Trigonal Ho3Fe2Ni from first principles

The starting structure is that of NiTi (P-3), with Ti replaced by Ho, and the Ni on one of its sites replaced by Fe.

Method
VASP relaxed the atoms and the lattice in PBE, with PBE PAW potentials (Fe_pv, Ni_pv, Ho_3), a 520 eV cutoff, Gaussian smearing of 0.1 eV and 4×4×5 k-points along the computed cell's own vectors. The spins are collinear and spin–orbit coupling is left out, so no moment has an orbital part. An atom's moment is the part within a sphere round it, so the atoms' moments needn't add up to the cell's. In a test, such moments on V to Ni lay typically 0.2 to 0.4 μB from measured ordered moments. In a test, a search of spin orders like the one below ended with antiparallel spins for three in four known antiferromagnets, and with parallel ones for seven in eight ferromagnets.

Computing times, on virtual CPUs of a shared server
Method | k-points | Work | Runs | Total CPU time
PBE (VASP) | 4×4×5 | 1 cell of 18 atoms, relaxed | 6 | 7.4 h
A total includes any relaxation, mostly from another method's geometry, and further runs for band edges, spin states, other properties or references, whose cells and meshes can differ.

The 4f electrons of Ho are frozen in the core, as in Ho³⁺, so no computed moment includes theirs. By Hund's rules the free ion has 10 μB, from spin and orbit together, and a crystal's field can lower that. The PBE formation energy is against the pure elements, each relaxed by the same method, and has no fitted corrections. In a test on known compounds, such values lay typically 0.05 eV per atom from measured enthalpies, and over 0.18 in one case of ten. It doesn't show whether the crystal is stable against other compounds.

Results
Property | Method and value
Net spin moment of the 18-atom cell, without the 4f electrons of Ho | PBE gives 9.65 μB
Formation energy | PBE gives −0.024 eV/atom
Volume | PBE gives 19.18 Å³ per atom

In PBE the state given has parallel spins, and no gap or one of under 0.1 eV. Its spins started with sizes of 3 μB on Fe and 1.5 μB on Ni. The crystal was first relaxed from a start with parallel spins, and two other patterns of signs were then tried at that geometry. The first state is the one given. The nearest other had antiparallel spins that cancel, and lay 152 meV per atom of Fe above it. An order that wasn't tried may lie lower. The relaxation kept the symmetry of the atoms and their starting spins. Any distortions of under 0.02 Å were then averaged out. The crystal started in the space group P-3 and ended in P-3m1.

Structure
The crystal is trigonal, P-3m1 (No. 164), with a = 4.785 Å, c = 5.802 Å. These and the sites are of the conventional cell, and the computed one has 18 atoms.

Element | Site | Position | Spin moment in PBE, without the 4f electrons of Ho (μB)
Fe | 2d | 2/3, 1/3, 0.1357 | 1.97
Ni | 1b | 0, 0, 1/2 | 0.27
Ho | 1a | 0, 0, 0 | −0.32
Ho | 2d | 1/3, 2/3, 0.3397 | −0.29